Relaxed structures: CrNbO4

A uniaxial stress strained CrNbO4 along [010]. Positive strain is tensile. Indices refer to the conventional cell of the ordered crystal (Cmmm). On the tetragonal axes of the simpler crystal in which Cr and Nb aren't told apart, [010] is of the type <110>. The atoms and the rest of the lattice relaxed, so that the only stress is the imposed one.

CrNbO4 (Cmmm), +0.75% uniaxial strain along [010], spin-polarized, relaxed in PBE:
{"group": "Cmmm", "cell": {"a": 6.515, "b": 6.68, "c": 3.048}, "sites": [["Cr", "2a", 0, 0, 0], ["Nb", "2c", 0, 0.5, 0.5], ["O", "4h", 0.195, 0, 0.5], ["O", "4i", 0, 0.3031, 0]]}

CrNbO4 (Cmmm), +1.5% uniaxial strain along [010], spin-polarized, relaxed in PBE:
{"group": "Cmmm", "cell": {"a": 6.517, "b": 6.729, "c": 3.041}, "sites": [["Cr", "2a", 0, 0, 0], ["Nb", "2c", 0, 0.5, 0.5], ["O", "4h", 0.195, 0, 0.5], ["O", "4i", 0, 0.3035, 0]]}

CrNbO4 (Cmmm), +2.25% uniaxial strain along [010], spin-polarized, relaxed in PBE:
{"group": "Cmmm", "cell": {"a": 6.518, "b": 6.779, "c": 3.035}, "sites": [["Cr", "2a", 0, 0, 0], ["Nb", "2c", 0, 0.5, 0.5], ["O", "4h", 0.1949, 0, 0.5], ["O", "4i", 0, 0.304, 0]]}

CrNbO4 (Cmmm), +2.25% uniaxial strain along [010], other dimensions held, spin-polarized, relaxed in PBE:
{"group": "Cmmm", "cell": {"a": 6.514, "b": 6.779, "c": 3.056}, "sites": [["Cr", "2a", 0, 0, 0], ["Nb", "2c", 0, 0.5, 0.5], ["O", "4h", 0.1947, 0, 0.5], ["O", "4i", 0, 0.3048, 0]]}
